Crystal record: In2GaS3 (P-3m1)

In2GaS3 was built from In2GaTe3 (P-3m1; itself made from InTe by substitution) by replacing Te by S.

The geometry is from PBEsol (GPAW, 550 eV cutoff) under symmetry constraints. Values from the machine-learned potential PET-OMAD-S follow a separate relaxation.

Computing times, on virtual CPUs of a shared server
Method | k-points | One run
PBEsol (GPAW) | 12×12×4 | 2.2 min on 2 CPUs
PET-OMAD-S | n/a | under 1 s on 1 CPU
One run is the wall time to compute the 6-atom cell from scratch, at fixed geometry with those k-points, plus any analysis of its bands, orbitals and charges, which differs between methods.

The density of states is a broadened average over interpolated bands, and can be 20% or more from the value at the Fermi level itself. In a related crystal, the density of states at E_F still moved on a denser k-mesh. The formation energy's elemental references include the S8 molecule.

data_In2GaS3
_symmetry_space_group_name_H-M 'P-3m1'
_symmetry_Int_Tables_number 164
_cell_length_a 3.878
_cell_length_b 3.878
_cell_length_c 9.466
_cell_angle_alpha 90
_cell_angle_beta 90
_cell_angle_gamma 120
loop_
_atom_site_label
_atom_site_fract_x
_atom_site_fract_y
_atom_site_fract_z
Ga1 0 0 0
In1 0.6667 0.3333 0.3265
S1 0.3333 0.6667 0.1711
S2 0 0 0.5

At 0 K, PET-OMAD-S finds no imaginary vibration in a supercell of 24 atoms.

Method | Formation energy (eV/atom) | Volume per atom (Å³) | Bulk modulus (GPa) | Density of states at E_F (states/eV per atom)
PBEsol | −0.468 | 20.54 | n/a | 0.37
PET-OMAD-S | −0.453 | 20.86 | 53 | n/a

It has no band gap in PBEsol, and the states at the Fermi level are mainly S p and In s.